CaPbZrTiO6 (Aem2)

CaPbZrTiO6 was modelled from CaPbTi2O6 (Pmm2; itself made from PbTiO3 by substitution) by replacing 50% of the Ti by Zr in an ordered pattern, then rearranging the Zr and Ti atoms into a pattern of space group Aem2.

PBEsol: plane-wave DFT (VASP), gave the structure
HSE06: hybrid DFT (VASP), at the PBEsol geometry
r2SCAN: meta-GGA DFT (GPAW), at the PBEsol geometry

Computing times, on virtual CPUs of a shared server
Method | k-points | One run
PBEsol (VASP) | 4×4×3 | not given
r2SCAN (GPAW) | 4×4×3 | 38 min on 8 CPUs
HSE06 (VASP) | 2×2×2 | not given
One run is the wall time to compute the 20-atom cell from scratch, at fixed geometry with those k-points, plus any analysis of its bands, orbitals and charges, which differs between methods.

Spin-orbit coupling is left out of the properties listed below, though the crystal holds Pb. In PBEsol another ordering, of space group Amm2, lies 7 meV/atom lower.

The crystal is orthorhombic, Aem2 (No. 39), with a = 7.939 Å, b = 7.899 Å, c = 8.350 Å. Its sites are O 8d (0.246, 0.007, 0.258), 4c (0.005, 1/4, 0.256), 4c (0.230, 1/4, 0.485), 4c (0.233, 1/4, 0.000), 4c (0.490, 1/4, 0.258); Ca 4a (0, 0, 0.430); Zr 4c (0.249, 1/4, 0.716); Ti 4c (0.241, 1/4, 0.218); Pb 4b (1/2, 0, 0.438). Ca has 8 O at 2.42 to 2.77 Å; Zr has 6 O at 1.94 to 2.37 Å; Ti has 6 O at 1.82 to 2.23 Å.

Band gap (eV): PBEsol gives 2.61, HSE06 gives 4.10, r2SCAN gives 3.10
Formation energy (eV/atom): PBEsol gives −2.871
Volume per atom (Å³): PBEsol gives 13.09
Harmonic-mean hole mass (m_e): PBEsol gives 2.93

In PBEsol the gap is indirect; the valence edge is mainly O p; the conduction edge is mainly Ti d and Zr d. In GPAW, PBEsol gives a harmonic-mean hole mass of 3.34 m_e. The machine-learned potential MACE-MPA-0 has no result, as it relaxes the crystal to another structure.